Computed properties of HfS2BrCl (P1)

This crystal was derived from HfS2Br2 (P-1) by replacing 50% of the Br by Cl in an ordered pattern.

VASP relaxed the cell in HSE06+D3, with PBE PAW potentials (S, Cl, Br, Hf_pv), a 450 eV cutoff, Gaussian smearing of 0.02 eV, 25% exact exchange screened at 0.2 1/Å, and energies, forces and stresses corrected to twice the k-points along each axis by r2SCAN's change. A copy was also relaxed with r2SCAN+D3(BJ) (our DFT code) and the machine-learned potential PET-MAD-S 1.6+D3(BJ).

Computing times, on virtual CPUs of a shared Intel Xeon server
Method | k-points | One run
HSE06+D3 (VASP) | 2×2×2 | not given
r2SCAN+D3(BJ) (our DFT code) | 4×4×4 | 3.1 min on 1 CPU
r2SCAN (VASP) | 4×4×4 | not given
HLE17 (VASP) | 4×4×4 | not given
HISS (our DFT code) | 2×2×2 | 71 s on 1 CPU
PET-MAD-S 1.6+D3(BJ) | n/a | under 1 s on 1 CPU
One run is the wall time to compute the 10-atom cell from scratch, at fixed geometry with those k-points, plus any analysis of its bands, orbitals and charges, which differs between methods. Semilocal runs correct the energies, forces and stresses of HSE06+D3 (VASP) for a coarse k-mesh, and a single run's time leaves them out.

The formation energy's elemental references include the Br2 molecule and the S8 molecule. HSE06+D3 (VASP): In tests on layered crystals, this functional mostly had a layer's own lattice within 1%, but put the layers 2 to 3% too far apart. The HSE06+D3 k-mesh is coarse, which can put its gap about 0.1 eV off.

The crystal is triclinic (P1). Its primitive cell in POSCAR format:
HfS2BrCl
1.0
6.5171 0.0005 0.047
3.2558 5.9207 0.0096
2.6631 1.6096 6.6122
S Cl Br Hf
4 2 2 2
Direct
0.0649 0.5769 0.702
0.9385 0.4192 0.2984
0.2426 0.4687 0.1133
0.7588 0.5303 0.8858
0.1622 0.9826 0.7845
0.4137 0.8663 0.2154
0.8217 0.0125 0.2467
0.5965 0.1458 0.7537
0.1411 0.2157 0.0009
0.86 0.7819 0.9994

Method | Band gap (eV) | Formation energy (eV/atom) | Volume per atom (Å³) | Bulk modulus (GPa)
HSE06+D3 | 2.61 | n/a | 25.45 | n/a
r2SCAN+D3(BJ) | 1.95 | −1.573 | 24.93 | n/a
PET-MAD-S 1.6+D3(BJ) | n/a | −1.592 | 24.78 | 22

At 0 K, HSE06+D3 finds no imaginary vibration at the zone centre. Its HSE06+D3 energy of mixing from HfS2Br2 and HfS2Cl2 in the P-1 structure is +4 meV/atom.